Ge2SSe (P4/nmm)

This crystal was modelled from Pb2SSe (Pmn21; itself made from GeSe by substitution) by replacing Pb by Ge.

How was it computed?
VASP relaxed the cell in PBEsol, with PBE PAW potentials (S, Ge_d, Se), a 500 eV cutoff, Gaussian smearing of 0.1 eV. A copy was also relaxed with the machine-learned potential SevenNet-l3i5.

Computing times, on virtual CPUs of a shared server
Method | k-points | One run
PBEsol (VASP) | 7×3×7 | 1.7 min on 1 CPU
SevenNet-l3i5 | n/a | under 1 s on 1 CPU
One run is the wall time to compute the 8-atom cell from scratch, at fixed geometry with those k-points, plus any analysis of its bands, orbitals and charges, which differs between methods.

A machine-learned potential finds that this structure, once disturbed, distorts and gains at least 21 meV per atom. The formation energy's elemental references include the S8 molecule.

Where are the atoms?
Tetragonal, P4/nmm (No. 129, origin choice 1), with a = 3.862 Å, c = 10.886 Å
S 2c (1/2, 0, 0.3764)
Se 2c (0, 1/2, 0.1267)
Ge 2c (0, 1/2, 0.3797), 2c (1/2, 0, 0.1330)

What is known of its stability?
At 0 K, SevenNet-l3i5 finds it unstable, with imaginary vibration at the zone centre (down to 96i cm⁻¹).

What does the calculation predict?
Formation energy (eV/atom): PBEsol gives −0.245, SevenNet-l3i5 gives −0.206
Volume per atom (Å³): PBEsol gives 20.30, SevenNet-l3i5 gives 23.75